Relaxed structures: PtSe2

Biaxial strain was applied to PtSe2 in the (0001) plane. Positive strain is tensile. The atoms and the rest of the lattice relaxed, so that the only stress is the imposed one.

PtSe2 (P-3m1), +0.75% biaxial strain in the (0001) plane, relaxed in r2SCAN+D3(BJ) (VASP):
{"group": "P-3m1", "cell": {"a": 3.761, "c": 5.106}, "sites": [["Pt", "1a", 0, 0, 0], ["Se", "2d", "1/3", "2/3", 0.2506]]}

PtSe2 (P-3m1), +0.75% biaxial strain in the (0001) plane, relaxed in rev-vdW-DF2 (VASP):
{"group": "P-3m1", "cell": {"a": 3.812, "c": 4.921}, "sites": [["Pt", "1a", 0, 0, 0], ["Se", "2d", "1/3", "2/3", 0.2599]]}

PtSe2 (P-3m1), +0.75% biaxial strain in the (0001) plane, relaxed in LDA (GPAW) (doubtful: it relaxed to a cell whose proportions differ from the given one's by over 8%):
{"group": "P-3m1", "cell": {"a": 3.767, "c": 4.706}, "sites": [["Pt", "1a", 0, 0, 0], ["Se", "2d", "1/3", "2/3", 0.2644]]}

PtSe2 (P-3m1), +1.5% biaxial strain in the (0001) plane, relaxed in r2SCAN+D3(BJ) (VASP):
{"group": "P-3m1", "cell": {"a": 3.789, "c": 5.024}, "sites": [["Pt", "1a", 0, 0, 0], ["Se", "2d", "1/3", "2/3", 0.2517]]}

PtSe2 (P-3m1), +1.5% biaxial strain in the (0001) plane, relaxed in rev-vdW-DF2 (VASP):
{"group": "P-3m1", "cell": {"a": 3.841, "c": 4.868}, "sites": [["Pt", "1a", 0, 0, 0], ["Se", "2d", "1/3", "2/3", 0.2596]]}

PtSe2 (P-3m1), +1.5% biaxial strain in the (0001) plane, relaxed in LDA (GPAW) (doubtful: it relaxed to a cell whose proportions differ from the given one's by over 8%):
{"group": "P-3m1", "cell": {"a": 3.796, "c": 4.659}, "sites": [["Pt", "1a", 0, 0, 0], ["Se", "2d", "1/3", "2/3", 0.2638]]}

PtSe2 (P-3m1), +2.25% biaxial strain in the (0001) plane, relaxed in r2SCAN+D3(BJ) (VASP):
{"group": "P-3m1", "cell": {"a": 3.817, "c": 4.954}, "sites": [["Pt", "1a", 0, 0, 0], ["Se", "2d", "1/3", "2/3", 0.2523]]}

PtSe2 (P-3m1), +2.25% biaxial strain in the (0001) plane, relaxed in rev-vdW-DF2 (VASP):
{"group": "P-3m1", "cell": {"a": 3.869, "c": 4.815}, "sites": [["Pt", "1a", 0, 0, 0], ["Se", "2d", "1/3", "2/3", 0.2594]]}

PtSe2 (P-3m1), +2.25% biaxial strain in the (0001) plane, relaxed in LDA (GPAW):
{"group": "P-3m1", "cell": {"a": 3.824, "c": 4.614}, "sites": [["Pt", "1a", 0, 0, 0], ["Se", "2d", "1/3", "2/3", 0.2631]]}

PtSe2 (P-3m1), +2.25% biaxial strain in the (0001) plane, other dimensions held, relaxed in r2SCAN+D3(BJ) (VASP):
{"group": "P-3m1", "cell": {"a": 3.817, "c": 5.202}, "sites": [["Pt", "1a", 0, 0, 0], ["Se", "2d", "1/3", "2/3", 0.2417]]}

PtSe2 (P-3m1), +2.25% biaxial strain in the (0001) plane, other dimensions held, relaxed in rev-vdW-DF2 (VASP):
{"group": "P-3m1", "cell": {"a": 3.869, "c": 4.981}, "sites": [["Pt", "1a", 0, 0, 0], ["Se", "2d", "1/3", "2/3", 0.2525]]}

PtSe2 (P-3m1), +2.25% biaxial strain in the (0001) plane, other dimensions held, relaxed in LDA (GPAW) (doubtful: it relaxed to a cell whose proportions differ from the given one's by over 8%):
{"group": "P-3m1", "cell": {"a": 3.824, "c": 4.753}, "sites": [["Pt", "1a", 0, 0, 0], ["Se", "2d", "1/3", "2/3", 0.2574]]}
